Relaxed structures: WVS4

In WVS4, every V atom was replaced by Nb or Mo. Each began in the structure of WVS4, and the atoms and the lattice relaxed within its symmetry.

WMoS4 (P-6m2), held on the lattice of WVS4, relaxed in PBE+D3(BJ) (VASP):
{"group": "P-6m2", "cell": {"a": 3.146, "c": 11.848}, "sites": [["Mo", "1a", 0, 0, 0], ["S", "2g", 0, 0, 0.3672], ["S", "2h", "1/3", "2/3", 0.1318], ["W", "1d", "1/3", "2/3", 0.5]]}
